Relaxed structures: Ta2Mo4CN5

Biaxial strain was applied to Ta2Mo4CN5 in the (0001) plane. Positive strain is tensile. The atoms and the rest of the lattice relaxed, so that the only stress is the imposed one.

Ta2Mo4CN5 (P3m1), relaxed in PBE (VASP):
{"group": "P3m1", "cell": {"a": 2.897, "c": 17.27}, "sites": [["C", "1b", "1/3", "2/3", 0.5873], ["Mo", "1a", 0, 0, 0.3326], ["Mo", "1a", 0, 0, 0.6683], ["Mo", "1a", 0, 0, 0.8335], ["Mo", "1a", 0, 0, 0.997], ["N", "1b", "1/3", "2/3", 0.2488], ["N", "1b", "1/3", "2/3", 0.9167], ["N", "1c", "2/3", "1/3", 0.0813], ["N", "1c", "2/3", "1/3", 0.4149], ["N", "1c", "2/3", "1/3", 0.7534], ["Ta", "1a", 0, 0, 0.1651], ["Ta", "1a", 0, 0, 0.5011]]}

Ta2Mo4CN5 (P3m1), -2% biaxial strain in the (0001) plane, relaxed in PBE (VASP):
{"group": "P3m1", "cell": {"a": 2.839, "c": 17.453}, "sites": [["C", "1b", "1/3", "2/3", 0.5875], ["Mo", "1a", 0, 0, 0.3326], ["Mo", "1a", 0, 0, 0.668], ["Mo", "1a", 0, 0, 0.8334], ["Mo", "1a", 0, 0, 0.9975], ["N", "1b", "1/3", "2/3", 0.2492], ["N", "1b", "1/3", "2/3", 0.9168], ["N", "1c", "2/3", "1/3", 0.0811], ["N", "1c", "2/3", "1/3", 0.4147], ["N", "1c", "2/3", "1/3", 0.7531], ["Ta", "1a", 0, 0, 0.1651], ["Ta", "1a", 0, 0, 0.501]]}

Ta2Mo4CN5 (P3m1), -1% biaxial strain in the (0001) plane, relaxed in PBE (VASP):
{"group": "P3m1", "cell": {"a": 2.868, "c": 17.361}, "sites": [["C", "1b", "1/3", "2/3", 0.5874], ["Mo", "1a", 0, 0, 0.3326], ["Mo", "1a", 0, 0, 0.6681], ["Mo", "1a", 0, 0, 0.8335], ["Mo", "1a", 0, 0, 0.9973], ["N", "1b", "1/3", "2/3", 0.249], ["N", "1b", "1/3", "2/3", 0.9167], ["N", "1c", "2/3", "1/3", 0.0812], ["N", "1c", "2/3", "1/3", 0.4148], ["N", "1c", "2/3", "1/3", 0.7532], ["Ta", "1a", 0, 0, 0.1651], ["Ta", "1a", 0, 0, 0.501]]}

Ta2Mo4CN5 (P3m1), +1% biaxial strain in the (0001) plane, relaxed in PBE (VASP):
{"group": "P3m1", "cell": {"a": 2.926, "c": 17.184}, "sites": [["C", "1b", "1/3", "2/3", 0.5871], ["Mo", "1a", 0, 0, 0.3326], ["Mo", "1a", 0, 0, 0.6684], ["Mo", "1a", 0, 0, 0.8335], ["Mo", "1a", 0, 0, 0.9968], ["N", "1b", "1/3", "2/3", 0.2486], ["N", "1b", "1/3", "2/3", 0.9167], ["N", "1c", "2/3", "1/3", 0.0815], ["N", "1c", "2/3", "1/3", 0.415], ["N", "1c", "2/3", "1/3", 0.7535], ["Ta", "1a", 0, 0, 0.1651], ["Ta", "1a", 0, 0, 0.5012]]}

Ta2Mo4CN5 (P3m1), +2% biaxial strain in the (0001) plane, relaxed in PBE (VASP):
{"group": "P3m1", "cell": {"a": 2.955, "c": 17.101}, "sites": [["C", "1b", "1/3", "2/3", 0.5869], ["Mo", "1a", 0, 0, 0.3326], ["Mo", "1a", 0, 0, 0.6684], ["Mo", "1a", 0, 0, 0.8335], ["Mo", "1a", 0, 0, 0.9966], ["N", "1b", "1/3", "2/3", 0.2483], ["N", "1b", "1/3", "2/3", 0.9168], ["N", "1c", "2/3", "1/3", 0.0817], ["N", "1c", "2/3", "1/3", 0.4152], ["N", "1c", "2/3", "1/3", 0.7536], ["Ta", "1a", 0, 0, 0.1651], ["Ta", "1a", 0, 0, 0.5012]]}

Ta2Mo4CN5 (P3m1), +2% biaxial strain in the (0001) plane, other dimensions held, relaxed in PBE (VASP):
{"group": "P3m1", "cell": {"a": 2.955, "c": 17.27}, "sites": [["C", "1b", "1/3", "2/3", 0.587], ["Mo", "1a", 0, 0, 0.3327], ["Mo", "1a", 0, 0, 0.6682], ["Mo", "1a", 0, 0, 0.8333], ["Mo", "1a", 0, 0, 0.9966], ["N", "1b", "1/3", "2/3", 0.2482], ["N", "1b", "1/3", "2/3", 0.917], ["N", "1c", "2/3", "1/3", 0.0819], ["N", "1c", "2/3", "1/3", 0.415], ["N", "1c", "2/3", "1/3", 0.7538], ["Ta", "1a", 0, 0, 0.165], ["Ta", "1a", 0, 0, 0.5012]]}
